Relaxed structures: ZnS

One point defect at a time was put into ZnS: S vacancy; Li interstitial. The perfect cell has 36 atoms. Its lattice was held, and the atoms relaxed.

A neutral S vacancy in ZnS (P63mc), 36-atom cell, relaxed in r2SCAN:
35
Lattice="0 6.5924 6.2454 -5.7092 3.2962 -6.2454 -5.7092 -3.2962 6.2454" pbc="T T T"
S -3.8 2.148 -3.939
S -7.607 2.285 -3.913
S -7.588 4.425 -0.927
S -5.723 7.655 -0.926
S -5.737 1.101 -0.8
S -3.816 4.4 -0.796
S -1.88 1.125 -0.714
S -9.64 1.171 -0.676
Zn -7.651 2.227 -0.078
Zn -3.836 2.18 0.002
Zn -5.755 5.52 -0.024
S -5.711 -1.098 2.342
S -7.566 2.217 2.306
S -3.787 2.215 2.335
S -9.589 5.445 2.332
S -5.742 5.513 2.31
S -1.909 5.468 2.335
Zn -1.619 1.371 2.886
Zn -7.653 4.424 3.108
Zn -3.84 4.414 3.108
Zn -5.755 7.712 3.108
Zn -9.197 0.915 3.205
Zn -5.65 1.077 3.181
S -7.628 4.418 5.445
S -5.72 1.065 5.532
S -3.82 4.403 5.451
Zn -7.612 2.232 6.248
Zn -3.78 2.196 6.224
Zn -9.561 5.512 6.168
Zn -5.718 5.499 6.247
Zn -1.888 5.472 6.224
Zn -5.85 -1.018 6.764
Zn -5.803 0.718 9.132
Zn -7.564 4.355 9.427
Zn -3.823 4.405 9.432

A neutral S vacancy in ZnS (P63mc), 36-atom cell, relaxed in r2SCAN+D3(BJ)-ATM:
35
Lattice="0 6.5668 6.2236 -5.687 3.2834 -6.2236 -5.687 -3.2834 6.2236" pbc="T T T"
S -3.787 2.14 -3.927
S -7.578 2.28 -3.899
S -7.558 4.409 -0.929
S -5.702 7.625 -0.929
S -5.715 1.097 -0.797
S -3.805 4.385 -0.797
S -1.869 1.123 -0.708
S -9.605 1.167 -0.67
Zn -7.62 2.221 -0.078
Zn -3.821 2.173 0.003
Zn -5.733 5.499 -0.022
S -5.69 -1.093 2.334
S -7.538 2.21 2.297
S -3.767 2.204 2.329
S -9.555 5.423 2.325
S -1.897 5.444 2.329
S -5.72 5.491 2.302
Zn -1.597 1.372 2.872
Zn -7.624 4.407 3.097
Zn -3.824 4.396 3.097
Zn -5.733 7.682 3.097
Zn -9.184 0.924 3.183
Zn -5.629 1.073 3.173
S -7.599 4.4 5.426
S -3.806 4.386 5.432
S -5.698 1.056 5.516
Zn -9.525 5.489 6.146
Zn -7.584 2.222 6.226
Zn -3.764 2.186 6.202
Zn -1.881 5.45 6.202
Zn -5.696 5.477 6.227
Zn -5.82 -1.019 6.748
Zn -5.778 0.7 9.099
Zn -7.535 4.338 9.396
Zn -3.808 4.388 9.401

A neutral Li interstitial in ZnS (P63mc), 36-atom cell, relaxed in r2SCAN:
{"group": "R3m", "cell": {"a": 11.418, "c": 18.736}, "sites": [["Li", "3a", 0, 0, 0.7338], ["S", "9b", 0.108, 0.216, 0.29], ["S", "9b", 0.1099, 0.2198, 0.6261], ["S", "9b", 0.111, 0.5555, 0.6255], ["S", "9b", 0.2215, 0.1107, 0.7911], ["S", "9b", 0.2217, 0.1109, 0.124], ["S", "9b", 0.222, 0.444, 0.1254], ["Zn", "9b", 0.1058, 0.5529, 0.5022], ["Zn", "9b", 0.1097, 0.2194, 0.501], ["Zn", "9b", 0.1105, 0.221, 0.1654], ["Zn", "9b", 0.2159, 0.4317, 0.3302], ["Zn", "9b", 0.2216, 0.4432, 0.0012], ["Zn", "9b", 0.2219, 0.4437, 0.6664]]}

A neutral Li interstitial in ZnS (P63mc), 36-atom cell, relaxed in PBE:
{"group": "R3m", "cell": {"a": 11.535, "c": 18.917}, "sites": [["Li", "3a", 0, 0, 0.7346], ["S", "9b", 0.1082, 0.2164, 0.2902], ["S", "9b", 0.1101, 0.2202, 0.6259], ["S", "9b", 0.111, 0.5555, 0.6256], ["S", "9b", 0.2209, 0.1104, 0.7912], ["S", "9b", 0.2217, 0.1108, 0.1242], ["S", "9b", 0.2219, 0.4439, 0.1253], ["Zn", "9b", 0.1058, 0.5529, 0.5022], ["Zn", "9b", 0.1097, 0.2194, 0.5007], ["Zn", "9b", 0.1105, 0.2211, 0.1655], ["Zn", "9b", 0.2163, 0.4326, 0.33], ["Zn", "9b", 0.2216, 0.4432, 0.0009], ["Zn", "9b", 0.2219, 0.4437, 0.6664]]}

A neutral Li interstitial in ZnS (P63mc), 36-atom cell, relaxed in r2SCAN+D3(BJ)-ATM:
{"group": "R3m", "cell": {"a": 11.374, "c": 18.671}, "sites": [["Li", "3a", 0, 0, 0.0668], ["S", "9b", 0.1079, 0.2158, 0.6232], ["S", "9b", 0.1098, 0.2197, 0.9595], ["S", "9b", 0.111, 0.5555, 0.9588], ["S", "9b", 0.2216, 0.1108, 0.1244], ["S", "9b", 0.2218, 0.1109, 0.4573], ["S", "9b", 0.222, 0.444, 0.4588], ["Zn", "9b", 0.1059, 0.5529, 0.8355], ["Zn", "9b", 0.1097, 0.2194, 0.8344], ["Zn", "9b", 0.1105, 0.2209, 0.4987], ["Zn", "9b", 0.2157, 0.4315, 0.6636], ["Zn", "9b", 0.2216, 0.4432, 0.3346], ["Zn", "9b", 0.2218, 0.4437, 0.9997]]}
